Relaxed structures: TiWCoPt

In TiWCoPt, a fraction x of the Pt atoms was replaced by Ni. Every composition used one cell of 16 atoms with 4 of these sites, and the atoms and the lattice relaxed.

TiWCoPt (Pmmm), relaxed in r2SCAN (VASP):
{"group": "Pmmm", "cell": {"a": 3.676, "b": 3.865, "c": 3.951}, "sites": [["Co", "1g", 0, 0.5, 0.5], ["Pt", "1f", 0.5, 0.5, 0], ["Ti", "1a", 0, 0, 0], ["W", "1d", 0.5, 0, 0.5]]}

TiWCoPt (Pmmm), relaxed in PBEsol (VASP):
{"group": "Pmmm", "cell": {"a": 3.653, "b": 3.842, "c": 3.923}, "sites": [["Co", "1g", 0, 0.5, 0.5], ["Pt", "1f", 0.5, 0.5, 0], ["Ti", "1a", 0, 0, 0], ["W", "1d", 0.5, 0, 0.5]]}

TiWCoPt (Pmmm), relaxed in optPBE-vdW (VASP):
{"group": "Pmmm", "cell": {"a": 3.703, "b": 3.896, "c": 3.986}, "sites": [["Co", "1g", 0, 0.5, 0.5], ["Pt", "1f", 0.5, 0.5, 0], ["Ti", "1a", 0, 0, 0], ["W", "1d", 0.5, 0, 0.5]]}

Ti4W4Co4NiPt3 (Immm), relaxed in PBEsol (VASP):
{"group": "Immm", "cell": {"a": 7.273, "b": 7.601, "c": 7.818}, "sites": [["Co", "8m", 0.2483, 0, 0.2511], ["Ni", "2c", 0, 0, 0.5], ["Pt", "2a", 0, 0, 0], ["Pt", "2b", 0, 0.5, 0.5], ["Pt", "2d", 0, 0.5, 0], ["Ti", "8n", 0.2479, 0.2447, 0.5], ["W", "8l", 0, 0.2426, 0.2527]]}

Ti4W4Co4NiPt3 (Immm), relaxed in optPBE-vdW (VASP):
{"group": "Immm", "cell": {"a": 7.374, "b": 7.711, "c": 7.942}, "sites": [["Co", "8m", 0.2479, 0, 0.2515], ["Ni", "2c", 0, 0, 0.5], ["Pt", "2a", 0, 0, 0], ["Pt", "2b", 0, 0.5, 0.5], ["Pt", "2d", 0, 0.5, 0], ["Ti", "8n", 0.2478, 0.2447, 0.5], ["W", "8l", 0, 0.2425, 0.2528]]}

Ti2W2Co2NiPt (Cmmm), relaxed in PBEsol (VASP):
{"group": "Cmmm", "cell": {"a": 7.31, "b": 7.504, "c": 3.86}, "sites": [["Co", "4h", 0.2478, 0, 0.5], ["Ni", "2a", 0, 0, 0], ["Pt", "2b", 0, 0.5, 0], ["Ti", "4e", 0.25, 0.25, 0], ["W", "4j", 0, 0.2337, 0.5]]}

Ti2W2Co2NiPt (Cmmm), relaxed in optPBE-vdW (VASP):
{"group": "Cmmm", "cell": {"a": 7.412, "b": 7.613, "c": 3.92}, "sites": [["Co", "4h", 0.2471, 0, 0.5], ["Ni", "2a", 0, 0, 0], ["Pt", "2b", 0, 0.5, 0], ["Ti", "4e", 0.25, 0.25, 0], ["W", "4j", 0, 0.2336, 0.5]]}

Ti4W4Co4Ni3Pt (Immm), relaxed in PBEsol (VASP):
{"group": "Immm", "cell": {"a": 7.217, "b": 7.401, "c": 7.759}, "sites": [["Co", "8m", 0.2497, 0.5, 0.2506], ["Ni", "2a", 0, 0, 0], ["Ni", "2b", 0, 0.5, 0.5], ["Ni", "2c", 0, 0, 0.5], ["Pt", "2d", 0, 0.5, 0], ["Ti", "8n", 0.2476, 0.2568, 0.5], ["W", "8l", 0, 0.2404, 0.2519]]}

Ti4W4Co4Ni3Pt (Immm), relaxed in optPBE-vdW (VASP):
{"group": "Immm", "cell": {"a": 7.314, "b": 7.511, "c": 7.882}, "sites": [["Co", "8m", 0.25, 0, 0.2491], ["Ni", "2a", 0, 0, 0], ["Ni", "2b", 0, 0.5, 0.5], ["Ni", "2c", 0, 0, 0.5], ["Pt", "2d", 0, 0.5, 0], ["Ti", "8n", 0.2474, 0.2567, 0.5], ["W", "8l", 0, 0.2403, 0.2519]]}

TiWCoNi (Pmmm), relaxed in r2SCAN (VASP):
{"group": "Pmmm", "cell": {"a": 3.61, "b": 3.668, "c": 3.889}, "sites": [["Co", "1g", 0, 0.5, 0.5], ["Ni", "1f", 0.5, 0.5, 0], ["Ti", "1a", 0, 0, 0], ["W", "1d", 0.5, 0, 0.5]]}

TiWCoNi (Pmmm), relaxed in PBEsol (VASP):
{"group": "Pmmm", "cell": {"a": 3.603, "b": 3.641, "c": 3.858}, "sites": [["Co", "1g", 0, 0.5, 0.5], ["Ni", "1f", 0.5, 0.5, 0], ["Ti", "1a", 0, 0, 0], ["W", "1d", 0.5, 0, 0.5]]}

TiWCoNi (Pmmm), relaxed in optPBE-vdW (VASP):
{"group": "Pmmm", "cell": {"a": 3.649, "b": 3.696, "c": 3.92}, "sites": [["Co", "1g", 0, 0.5, 0.5], ["Ni", "1f", 0.5, 0.5, 0], ["Ti", "1a", 0, 0, 0], ["W", "1d", 0.5, 0, 0.5]]}
